Relaxed structures from a DFT study of Zr on Ge's site in GeSi (F-43m)

They can include metastable forms and reference structures, such as a clean host or a free molecule. Learned potentials proposed many of the starting structures, and made any amorphous part.

A periodic cell (Ge26Si27Zr, charge -1, net moment 1 μB), relaxed in DD-RSH-CAM:
54
Lattice="-8.3202 0 8.3202 0 8.3202 8.3202 -8.3202 8.3202 0" pbc="T T T"
Ge -5.514 5.545 0.073
Ge -5.528 2.828 2.764
Ge -8.382 5.631 2.78
Ge -11.036 8.34 2.77
Si -6.939 7.005 4.142
Si -4.171 4.225 4.183
Si -9.703 9.768 4.166
Ge -5.558 0.186 5.618
Ge -8.356 2.807 5.588
Ge -2.775 2.824 5.565
Ge -11.115 5.594 5.579
Ge -5.56 5.625 5.559
Ge -8.329 8.363 5.557
Ge -5.556 11.131 5.583
Ge -0.156 5.609 5.655
Si -6.923 4.205 6.94
Si -4.145 6.998 6.946
Si -9.702 6.977 6.952
Si -6.943 9.743 6.957
Si -12.465 9.828 7.013
Si -9.798 12.521 7.032
Ge -10.98 2.71 8.33
Ge -8.313 5.579 8.341
Ge -11.088 8.368 8.336
Ge -5.539 8.366 8.345
Ge -8.336 11.129 8.342
Ge -5.586 2.819 8.403
Ge -2.811 5.62 8.417
Si -15.418 9.661 9.546
Si -9.615 15.412 9.582
Si -9.68 4.181 9.738
Si -12.492 7.022 9.744
Si -6.93 6.983 9.729
Si -4.123 9.74 9.727
Si -6.984 12.54 9.749
Si -12.542 12.564 9.746
Si -9.725 9.768 9.75
Ge -11.093 5.576 11.095
Ge -13.923 8.446 11.066
Ge -8.318 8.364 11.119
Ge -16.585 11.104 11.115
Ge -11.122 11.173 11.119
Ge -5.567 5.619 11.167
Si -9.75 7.019 12.501
Si -12.494 9.765 12.499
Si -6.955 9.811 12.476
Si -9.714 12.546 12.518
Si -12.498 15.356 12.539
Si -15.28 12.577 12.576
Ge -11.073 8.441 13.921
Si -14.452 14.483 14.394
Si -12.414 12.449 15.304
Si -9.476 9.575 15.398
Zr -15.976 15.962 16.166

A periodic cell (Ge26Si27Zr, charge -2, net moment 2 μB), relaxed in DD-RSH-CAM:
54
Lattice="-8.3202 0 8.3202 0 8.3202 8.3202 -8.3202 8.3202 0" pbc="T T T"
Ge -5.589 5.563 0.107
Ge -11.001 8.321 2.727
Ge -5.548 2.817 2.785
Si -6.946 6.995 4.137
Si -4.173 4.224 4.187
Si -9.707 9.762 4.158
Ge -5.561 0.174 5.602
Ge -8.382 2.806 5.612
Ge -2.769 2.824 5.569
Ge -11.126 5.59 5.586
Ge -5.558 5.63 5.567
Ge -0.126 5.594 5.644
Ge -8.328 8.362 5.557
Ge -5.549 11.126 5.587
Si -6.923 4.205 6.943
Si -9.709 6.979 6.955
Si -4.131 6.994 6.957
Si -6.943 9.742 6.964
Si -12.474 9.823 7
Si -9.785 12.526 7.026
Ge -11.023 2.732 8.326
Ge -8.319 5.578 8.346
Ge -11.102 8.366 8.341
Ge -5.536 8.363 8.351
Ge -13.901 11.14 8.406
Ge -8.338 11.128 8.355
Ge -11.089 13.96 8.431
Si -15.415 9.636 9.527
Si -9.517 15.45 9.527
Si -9.698 4.183 9.741
Si -12.512 7.015 9.744
Si -6.931 6.981 9.736
Si -4.131 9.745 9.743
Si -12.516 12.566 9.738
Si -9.731 9.764 9.756
Si -6.995 12.529 9.784
Ge -11.096 5.592 11.103
Ge -13.931 8.447 11.064
Ge -8.319 8.364 11.131
Ge -16.589 11.088 11.092
Ge -11.122 11.169 11.138
Ge -8.413 13.955 11.095
Ge -5.554 5.609 11.162
Si -9.743 7.015 12.521
Si -12.495 9.742 12.507
Si -6.968 9.811 12.504
Si -9.71 12.551 12.533
Si -12.478 15.363 12.52
Si -15.276 12.552 12.556
Ge -11.057 8.447 13.943
Si -14.404 14.456 14.383
Si -12.466 12.492 15.33
Si -9.495 9.596 15.437
Zr -15.947 16 16.006

A periodic cell (Ge26Si27Zr, charge +2), relaxed in DD-RSH-CAM:
54
Lattice="-8.3202 0 8.3202 0 8.3202 8.3202 -8.3202 8.3202 0" pbc="T T T"
Ge -5.567 2.887 2.756
Ge -8.32 5.574 2.845
Ge -2.909 0.226 2.905
Si -4.158 4.227 4.162
Si -6.914 6.994 4.181
Si -9.675 9.79 4.232
Ge -5.418 0.231 5.417
Ge -8.322 2.715 5.622
Ge -2.748 2.891 5.569
Ge -11.061 5.556 5.582
Ge -5.559 5.562 5.558
Ge -8.319 8.341 5.568
Si -6.937 4.166 6.936
Si -4.185 6.996 6.911
Si -6.934 9.743 6.933
Si -9.687 6.955 6.953
Si -12.404 9.793 6.967
Si -9.658 12.565 6.979
Ge -11.021 2.714 8.323
Ge -5.615 2.719 8.317
Ge -8.32 5.539 8.321
Ge -13.794 5.573 8.326
Ge -2.839 5.581 8.314
Ge -11.071 8.34 8.322
Ge -5.571 8.34 8.319
Ge -8.319 11.115 8.321
Zr -8.311 15.725 8.323
Si -15.409 9.541 9.543
Si -9.703 4.165 9.705
Si -12.456 6.993 9.729
Si -6.953 6.955 9.688
Si -9.708 9.743 9.707
Si -4.235 9.792 9.671
Si -12.537 12.432 9.718
Si -6.977 12.561 9.665
Si -10.112 15.13 10.111
Ge -8.32 2.712 11.02
Ge -11.079 5.562 11.084
Ge -5.581 5.555 11.06
Ge -8.322 8.341 11.07
Ge -13.893 8.38 11.066
Ge -11.097 11.109 11.097
Si -6.972 9.792 12.41
Si -15.244 12.427 12.419
Si -9.727 6.997 12.458
Si -12.479 9.723 12.481
Si -9.718 12.43 12.54
Si -12.483 15.198 12.484
Ge -8.32 5.579 13.797
Ge -11.065 8.382 13.898
Ge -13.864 11.108 13.863
Si -14.841 15.122 14.845
Si -12.42 12.428 15.243
Si -9.543 9.535 15.423

A periodic cell (Ge26Si27Zr, charge -4), relaxed in DD-RSH-CAM:
54
Lattice="-8.3202 0 8.3202 0 8.3202 8.3202 -8.3202 8.3202 0" pbc="T T T"
Ge -5.754 8.164 2.537
Ge -0.17 2.667 2.769
Si -4.169 4.163 4.148
Si -6.981 6.879 4.129
Si -9.817 9.644 4.189
Ge -5.535 5.571 5.537
Ge -8.345 8.268 5.535
Ge -5.588 11.023 5.476
Ge -11.091 11.093 5.553
Si -12.448 9.646 6.833
Si -6.933 4.146 6.87
Si -9.729 6.857 6.904
Si -4.088 6.933 6.929
Si -6.953 9.682 6.925
Si -9.706 12.534 6.935
Ge -5.575 2.653 8.15
Ge -8.322 5.474 8.315
Ge -11.092 8.264 8.292
Ge -5.539 8.284 8.307
Ge -8.33 11.087 8.31
Ge -10.989 13.931 8.402
Zr -15.965 9.098 9.011
Si -12.521 12.421 9.612
Si -9.486 15.498 9.578
Si -9.763 4.137 9.704
Si -12.484 6.863 9.655
Si -6.943 6.902 9.698
Si -9.711 9.68 9.689
Si -4.16 9.705 9.704
Si -6.951 12.527 9.686
Si -14.471 10.663 10.503
Ge -8.431 13.873 11.043
Ge -11.105 16.544 11.048
Ge -11.091 5.558 11.103
Ge -8.33 8.284 11.104
Ge -11.163 11.023 11.051
Ge -5.574 11.093 11.069
Ge -13.905 13.765 11.063
Si -12.596 9.572 12.363
Si -9.751 12.426 12.423
Si -12.544 15.227 12.427
Si -6.935 9.704 12.486
Si -15.354 12.431 12.458
Si -9.705 6.927 12.552
Ge -11.149 13.803 13.811
Ge -11.053 8.42 13.9
Ge -8.381 11.059 13.86
Ge -13.916 16.547 13.874
Ge -16.557 13.943 13.987
Si -12.528 12.419 15.21
Si -9.513 9.627 15.434
Si -15.381 15.506 15.503
Ge -13.909 13.869 16.528
Ge -11.094 11.047 16.578

A periodic cell (Ge26Si27Zr, charge -3, net moment 1 μB), relaxed in DD-RSH-CAM:
54
Lattice="-8.3202 0 8.3202 0 8.3202 8.3202 -8.3202 8.3202 0" pbc="T T T"
Ge -5.591 5.563 0.09
Ge -11.001 8.307 2.725
Ge -5.561 2.82 2.776
Si -6.946 6.994 4.129
Si -9.712 9.762 4.149
Si -4.168 4.219 4.176
Ge -8.384 2.807 5.609
Ge -2.766 2.82 5.568
Ge -11.127 5.59 5.581
Ge -5.556 5.625 5.558
Ge -8.329 8.364 5.553
Ge -5.542 11.118 5.578
Ge -5.579 0.22 5.672
Ge -0.149 5.583 5.704
Si -6.919 4.204 6.944
Si -9.71 6.982 6.957
Si -4.133 6.987 6.958
Si -6.946 9.746 6.966
Si -12.463 9.851 7.004
Si -9.815 12.511 7.025
Ge -11.017 2.724 8.325
Ge -11.101 8.377 8.344
Ge -8.32 5.576 8.35
Ge -5.537 8.364 8.354
Ge -13.898 11.144 8.422
Ge -8.346 11.133 8.359
Ge -11.087 13.962 8.444
Si -15.434 9.61 9.485
Si -9.489 15.475 9.478
Si -9.702 4.179 9.749
Si -12.515 7.011 9.732
Si -6.931 6.981 9.744
Si -4.129 9.746 9.75
Si -12.522 12.58 9.746
Si -9.725 9.762 9.769
Si -6.987 12.541 9.771
Ge -13.939 8.447 11.046
Ge -11.093 5.606 11.1
Ge -16.58 11.08 11.087
Ge -11.126 11.171 11.143
Ge -8.417 13.967 11.072
Ge -8.313 8.362 11.153
Ge -13.878 13.931 11.183
Si -9.731 6.995 12.537
Si -12.495 9.724 12.503
Si -6.952 9.816 12.517
Si -9.703 12.56 12.525
Si -15.287 12.56 12.584
Si -12.506 15.378 12.559
Ge -11.051 8.438 13.944
Si -14.414 14.471 14.353
Si -12.466 12.488 15.324
Si -9.473 9.577 15.445
Zr -15.9 15.952 15.929

A periodic cell (Ge26Si27Zr, charge -2), relaxed in DD-RSH-CAM:
54
Lattice="-8.3202 0 8.3202 0 8.3202 8.3202 -8.3202 8.3202 0" pbc="T T T"
Ge -5.538 5.543 0.09
Ge -11.019 8.315 2.744
Ge -5.546 2.821 2.766
Ge -8.397 5.643 2.764
Si -6.939 7 4.137
Si -4.166 4.218 4.178
Si -9.704 9.757 4.151
Ge -8.38 2.802 5.598
Ge -2.764 2.813 5.559
Ge -11.124 5.597 5.579
Ge -5.558 5.618 5.559
Ge -8.328 8.363 5.556
Ge -5.55 11.125 5.58
Ge -5.571 0.23 5.66
Ge -0.168 5.594 5.693
Si -6.925 4.197 6.944
Si -4.141 6.994 6.949
Si -9.708 6.981 6.957
Si -6.946 9.748 6.963
Si -12.457 9.851 7.008
Si -9.822 12.512 7.023
Ge -11.001 2.718 8.332
Ge -8.315 5.579 8.346
Ge -11.097 8.376 8.342
Ge -5.54 8.365 8.348
Ge -8.342 11.141 8.349
Ge -13.898 11.141 8.417
Ge -11.113 13.95 8.428
Si -15.42 9.623 9.503
Si -9.547 15.44 9.517
Si -9.686 4.178 9.746
Si -12.499 7.013 9.746
Si -6.932 6.985 9.74
Si -4.127 9.738 9.74
Si -9.724 9.769 9.761
Si -6.979 12.545 9.764
Si -12.535 12.579 9.753
Ge -11.088 5.589 11.095
Ge -13.927 8.449 11.057
Ge -8.316 8.365 11.141
Ge -16.575 11.084 11.098
Ge -11.123 11.175 11.133
Ge -5.566 5.621 11.183
Si -9.746 7.003 12.52
Si -12.497 9.746 12.5
Si -6.952 9.821 12.496
Si -9.706 12.561 12.522
Si -15.286 12.574 12.589
Si -12.516 15.376 12.564
Ge -11.065 8.445 13.928
Si -14.441 14.47 14.383
Si -12.438 12.466 15.312
Si -9.481 9.572 15.427
Zr -15.918 15.946 15.985
